Relaxed structures: TaNbCSe2

In TaNbCSe2, every Nb atom was replaced by V, Mo or W. Each began in the structure of TaNbCSe2, and the atoms and the lattice relaxed within its symmetry.

TaNbCSe2 (P3m1), relaxed in rVV10 (our DFT code):
{"group": "P3m1", "cell": {"a": 3.359, "c": 9.123}, "sites": [["C", "1a", 0, 0, 0.1143], ["Nb", "1c", "2/3", "1/3", 0.2451], ["Se", "1b", "1/3", "2/3", 0.4449], ["Se", "1c", "2/3", "1/3", 0.7913], ["Ta", "1b", "1/3", "2/3", 0.9901]]}

TaNbCSe2 (P3m1), relaxed in BEEF-vdW (VASP):
{"group": "P3m1", "cell": {"a": 3.337, "c": 9.497}, "sites": [["C", "1a", 0, 0, 0.1147], ["Nb", "1c", "2/3", "1/3", 0.2393], ["Se", "1b", "1/3", "2/3", 0.4301], ["Se", "1c", "2/3", "1/3", 0.8058], ["Ta", "1b", "1/3", "2/3", 0.9958]]}

TaNbCSe2 (P3m1), relaxed in LDA (GPAW):
{"group": "P3m1", "cell": {"a": 3.263, "c": 8.859}, "sites": [["C", "1a", 0, 0, 0.1152], ["Nb", "1c", "2/3", "1/3", 0.2469], ["Se", "1b", "1/3", "2/3", 0.4487], ["Se", "1c", "2/3", "1/3", 0.7868], ["Ta", "1b", "1/3", "2/3", 0.9881]]}

TaNbCSe2 (P3m1), relaxed in r2SCAN+rVV10 (VASP):
{"group": "P3m1", "cell": {"a": 3.332, "c": 9.082}, "sites": [["C", "1a", 0, 0, 0.113], ["Nb", "1c", "2/3", "1/3", 0.2455], ["Se", "1b", "1/3", "2/3", 0.4429], ["Se", "1c", "2/3", "1/3", 0.7944], ["Ta", "1b", "1/3", "2/3", 0.9899]]}

TaNbCSe2 (P3m1), relaxed in HSE06+D3(BJ) (our DFT code):
{"group": "P3m1", "cell": {"a": 3.264, "c": 8.714}, "sites": [["C", "1a", 0, 0, 0.1153], ["Nb", "1c", "2/3", "1/3", 0.2502], ["Se", "1b", "1/3", "2/3", 0.4537], ["Se", "1c", "2/3", "1/3", 0.7816], ["Ta", "1b", "1/3", "2/3", 0.9849]]}

TaNbCSe2 (P3m1), relaxed in rev-vdW-DF2 (CP2K):
{"group": "P3m1", "cell": {"a": 3.327, "c": 9.13}, "sites": [["C", "1a", 0, 0, 0.113], ["Nb", "1c", "2/3", "1/3", 0.2444], ["Se", "1b", "1/3", "2/3", 0.4437], ["Se", "1c", "2/3", "1/3", 0.7937], ["Ta", "1b", "1/3", "2/3", 0.9908]]}

TaVCSe2 (P3m1), relaxed in LDA (GPAW):
{"group": "P3m1", "cell": {"a": 3.175, "c": 8.724}, "sites": [["C", "1a", 0, 0, 0.1279], ["Se", "1b", "1/3", "2/3", 0.4357], ["Se", "1c", "2/3", "1/3", 0.7853], ["Ta", "1b", "1/3", "2/3", 0.9934], ["V", "1c", "2/3", "1/3", 0.2434]]}

TaMoCSe2 (P3m1), unstable to distortion according to a learned potential, relaxed in rVV10 (our DFT code):
{"group": "P3m1", "cell": {"a": 3.332, "c": 9.023}, "sites": [["C", "1a", 0, 0, 0.1175], ["Mo", "1c", "2/3", "1/3", 0.2402], ["Se", "1b", "1/3", "2/3", 0.4419], ["Se", "1c", "2/3", "1/3", 0.7912], ["Ta", "1b", "1/3", "2/3", 0.9948]]}

TaMoCSe2 (P3m1), unstable to distortion according to a learned potential, relaxed in LDA (GPAW):
{"group": "P3m1", "cell": {"a": 3.233, "c": 8.764}, "sites": [["C", "1a", 0, 0, 0.1189], ["Mo", "1c", "2/3", "1/3", 0.242], ["Se", "1b", "1/3", "2/3", 0.4461], ["Se", "1c", "2/3", "1/3", 0.7862], ["Ta", "1b", "1/3", "2/3", 0.9925]]}

TaMoCSe2 (P3m1), unstable to distortion according to a learned potential, relaxed in r2SCAN+rVV10 (VASP):
{"group": "P3m1", "cell": {"a": 3.297, "c": 8.956}, "sites": [["C", "1a", 0, 0, 0.1176], ["Mo", "1c", "2/3", "1/3", 0.2404], ["Se", "1b", "1/3", "2/3", 0.4388], ["Se", "1c", "2/3", "1/3", 0.7938], ["Ta", "1b", "1/3", "2/3", 0.995]]}

TaMoCSe2 (P3m1), unstable to distortion according to a learned potential, relaxed in HSE06+D3(BJ) (our DFT code):
{"group": "P3m1", "cell": {"a": 3.23, "c": 8.62}, "sites": [["C", "1a", 0, 0, 0.1183], ["Mo", "1c", "2/3", "1/3", 0.2452], ["Se", "1b", "1/3", "2/3", 0.4506], ["Se", "1c", "2/3", "1/3", 0.7814], ["Ta", "1b", "1/3", "2/3", 0.9902]]}

TaWCSe2 (P3m1), unstable to distortion according to a learned potential, relaxed in rVV10 (our DFT code):
{"group": "P3m1", "cell": {"a": 3.342, "c": 8.99}, "sites": [["C", "1a", 0, 0, 0.12], ["Se", "1b", "1/3", "2/3", 0.441], ["Se", "1c", "2/3", "1/3", 0.7909], ["Ta", "1b", "1/3", "2/3", 0.9942], ["W", "1c", "2/3", "1/3", 0.2396]]}

TaWCSe2 (P3m1), unstable to distortion according to a learned potential, relaxed in BEEF-vdW (VASP):
{"group": "P3m1", "cell": {"a": 3.321, "c": 9.362}, "sites": [["C", "1a", 0, 0, 0.1199], ["Se", "1b", "1/3", "2/3", 0.4265], ["Se", "1c", "2/3", "1/3", 0.8054], ["Ta", "1b", "1/3", "2/3", 0.9996], ["W", "1c", "2/3", "1/3", 0.2343]]}

TaWCSe2 (P3m1), unstable to distortion according to a learned potential, relaxed in LDA (GPAW):
{"group": "P3m1", "cell": {"a": 3.244, "c": 8.747}, "sites": [["C", "1a", 0, 0, 0.1206], ["Se", "1b", "1/3", "2/3", 0.4453], ["Se", "1c", "2/3", "1/3", 0.7863], ["Ta", "1b", "1/3", "2/3", 0.9921], ["W", "1c", "2/3", "1/3", 0.2414]]}

TaWCSe2 (P3m1), unstable to distortion according to a learned potential, relaxed in r2SCAN+rVV10 (VASP):
{"group": "P3m1", "cell": {"a": 3.305, "c": 8.921}, "sites": [["C", "1a", 0, 0, 0.1199], ["Se", "1b", "1/3", "2/3", 0.4376], ["Se", "1c", "2/3", "1/3", 0.7935], ["Ta", "1b", "1/3", "2/3", 0.9948], ["W", "1c", "2/3", "1/3", 0.2398]]}

TaWCSe2 (P3m1), unstable to distortion according to a learned potential, relaxed in HSE06+D3(BJ) (our DFT code):
{"group": "P3m1", "cell": {"a": 3.242, "c": 8.593}, "sites": [["C", "1a", 0, 0, 0.1198], ["Se", "1b", "1/3", "2/3", 0.4506], ["Se", "1c", "2/3", "1/3", 0.7809], ["Ta", "1b", "1/3", "2/3", 0.9895], ["W", "1c", "2/3", "1/3", 0.2449]]}

TaWCSe2 (P3m1), unstable to distortion according to a learned potential, relaxed in rev-vdW-DF2 (CP2K):
{"group": "P3m1", "cell": {"a": 3.303, "c": 8.994}, "sites": [["C", "1a", 0, 0, 0.1199], ["Se", "1b", "1/3", "2/3", 0.4388], ["Se", "1c", "2/3", "1/3", 0.7932], ["Ta", "1b", "1/3", "2/3", 0.9952], ["W", "1c", "2/3", "1/3", 0.2386]]}

TaVCSe2 (P3m1), held on the lattice of TaNbCSe2, relaxed in r2SCAN+D3(BJ) (our DFT code):
{"group": "P3m1", "cell": {"a": 3.317, "c": 9.008}, "sites": [["C", "1a", 0, 0, 0.1246], ["Se", "1b", "1/3", "2/3", 0.4216], ["Se", "1c", "2/3", "1/3", 0.8014], ["Ta", "1b", "1/3", "2/3", 0.999], ["V", "1c", "2/3", "1/3", 0.2392]]}

TaVCSe2 (P3m1), held on the lattice of TaNbCSe2, relaxed in rVV10 (our DFT code):
{"group": "P3m1", "cell": {"a": 3.359, "c": 9.123}, "sites": [["C", "1a", 0, 0, 0.1247], ["Se", "1b", "1/3", "2/3", 0.4232], ["Se", "1c", "2/3", "1/3", 0.7999], ["Ta", "1b", "1/3", "2/3", 0.9996], ["V", "1c", "2/3", "1/3", 0.2383]]}

TaVCSe2 (P3m1), held on the lattice of TaNbCSe2, relaxed in LDA (GPAW):
{"group": "P3m1", "cell": {"a": 3.263, "c": 8.858}, "sites": [["C", "1a", 0, 0, 0.1262], ["Se", "1b", "1/3", "2/3", 0.4258], ["Se", "1c", "2/3", "1/3", 0.7962], ["Ta", "1b", "1/3", "2/3", 0.9979], ["V", "1c", "2/3", "1/3", 0.2396]]}

TaVCSe2 (P3m1), held on the lattice of TaNbCSe2, relaxed in r2SCAN+rVV10 (VASP):
{"group": "P3m1", "cell": {"a": 3.332, "c": 9.083}, "sites": [["C", "1a", 0, 0, 0.1241], ["Se", "1b", "1/3", "2/3", 0.4194], ["Se", "1c", "2/3", "1/3", 0.8037], ["Ta", "1b", "1/3", "2/3", 0.9999], ["V", "1c", "2/3", "1/3", 0.2385]]}

TaVCSe2 (P3m1), held on the lattice of TaNbCSe2, relaxed in HSE06+D3(BJ) (our DFT code):
{"group": "P3m1", "cell": {"a": 3.264, "c": 8.713}, "sites": [["C", "1a", 0, 0, 0.1273], ["Se", "1b", "1/3", "2/3", 0.4301], ["Se", "1c", "2/3", "1/3", 0.7906], ["Ta", "1b", "1/3", "2/3", 0.9951], ["V", "1c", "2/3", "1/3", 0.2426]]}
